Ti2SnGeO8 (P-1)

Ti2SnGeO8 was built from Sn3GeO8 (C2/m; itself made from SnO2 by substitution) by replacing 66.7% of the Sn by Ti in an ordered pattern.

We optimised the atoms and lattice with plane-wave PBEsol in VASP, keeping the symmetry. We then ran G0W0@PBE (VASP) on the result. For comparison we relaxed it with the machine-learned potential MACE-MPA-0.

Computing times, on virtual CPUs of a shared server
Method | k-points | One run
PBEsol (VASP) | 5×5×6 | not given
SCAN (GPAW) | 5×5×6 | 6.1 min on 8 CPUs
HSEsol (VASP) | 3×3×3 | not given
G0W0@PBE (VASP) | 2×2×3 | not given
MACE-MPA-0 | n/a | under 1 s on 1 CPU
One run is the wall time to compute the 12-atom cell from scratch, at fixed geometry with those k-points, plus any analysis of its bands, orbitals and charges, which differs between methods.

The G0W0@PBE gap is rough, as its k-mesh is coarse.

{"space_group": "P-1 (No. 2)", "abc_angstrom": [4.6, 5.475, 5.49], "angles": [66.82, 89.64, 89.95], "sites": [["O", "2i", 0.1771, 0.3425, 0.8525], ["O", "2i", 0.7085, 0.1352, 0.1612], ["O", "2i", 0.3063, 0.3377, 0.3657], ["O", "2i", 0.1966, 0.8486, 0.3367], ["Ge", "1a", 0, 0, 0], ["Sn", "1e", 0.5, 0.5, 0], ["Ti", "1f", 0.5, 0, 0.5], ["Ti", "1g", 0, 0.5, 0.5]]}

At 0 K, PBEsol finds it unstable, with imaginary vibration at the zone centre (down to 144i cm⁻¹).

Property | Method and value
Band gap (eV) | PBEsol gives 1.55, G0W0@PBE gives 3.14
Formation energy (eV/atom) | PBEsol gives −2.414, MACE-MPA-0 gives −2.451
Volume per atom (Å³) | PBEsol gives 10.59, MACE-MPA-0 gives 10.90
Bulk modulus (GPa) | PBEsol gives 218, MACE-MPA-0 gives 193
Harmonic-mean electron mass (m_e) | PBEsol gives 1.055

In PBEsol the gap is direct; the valence edge is mainly O p; the conduction edge is mainly Ti d.